Computed properties of Ta2PdSb3 (P-4m2)

Ta2PdSb3 was built from Hf2PdSb3 (P-4m2) by replacing Hf by Ta.

How was it computed?
The geometry is from r2SCAN (VASP, 450 eV cutoff) under symmetry constraints. Values from the hybrid HSE06 (VASP) and PBEsol (VASP) follow a separate relaxation.

Computing times, on virtual CPUs of a shared Intel Xeon server
Method | k-points | One run
r2SCAN (VASP) | 9×9×4 | 2.1 min on 1 CPU
PBEsol (VASP) | 9×9×4 | 45 s on 1 CPU
TPSS (VASP) | 9×9×4 | 2.4 min on 1 CPU
r2SCAN-L (VASP) | 9×9×4 | 90 s on 1 CPU
HSE12s (VASP) | 8×8×4 | 7.4 min on 16 CPUs
HSE06 (VASP) | 8×8×4 | 11 min on 16 CPUs
One run is the wall time to compute the 6-atom cell from scratch, at fixed geometry with those k-points, plus any analysis of its bands, orbitals and charges, which differs between methods. HSE12s (VASP) takes its exact exchange from every second k-point along each axis. HSE06 (VASP) takes its exact exchange from every second k-point along each axis.

HSE06 tends to make a metal's bands too wide and its moments too large, so a GGA is often nearer to measurement. The density of states is a broadened average over interpolated bands, and can be 20% or more from the value at the Fermi level itself.

Where are the atoms?
The crystal is tetragonal (P-4m2). Its primitive cell in extended XYZ format, in Å:
6
Lattice="3.8326 0 0 0 3.8326 0 0 0 8.3265" pbc="T T T"
Pd 0 0 0
Sb 1.916 1.916 0
Sb 0 1.916 5.142
Sb 1.916 0 3.184
Ta 0 1.916 2.18
Ta 1.916 0 6.147

What is known of its stability?
At 0 K, PBEsol finds no imaginary vibration at the zone centre.

What does the calculation predict?
Property | Method and value
Formation energy (eV/atom) | r2SCAN gives −0.129, HSE06 gives −0.231, PBEsol gives −0.164
Volume per atom (Å³) | r2SCAN gives 20.38, HSE06 gives 20.01, PBEsol gives 19.92
Bulk modulus (GPa) | r2SCAN gives 141, PBEsol gives 147
Density of states at E_F (states/eV per atom) | r2SCAN gives 0.64, HSE06 gives 0.43, PBEsol gives 0.66
Shear modulus (GPa) | r2SCAN gives 60, PBEsol gives 63
Debye temperature from elasticity (K) | r2SCAN gives 281, PBEsol gives 285

It has no band gap in r2SCAN, and the states at the Fermi level are mainly Ta d. It has none in HSE12s or HSE06 either. Local-orbital BLYP in the program SIESTA disagrees on the formation energy, giving 0.085 eV/atom.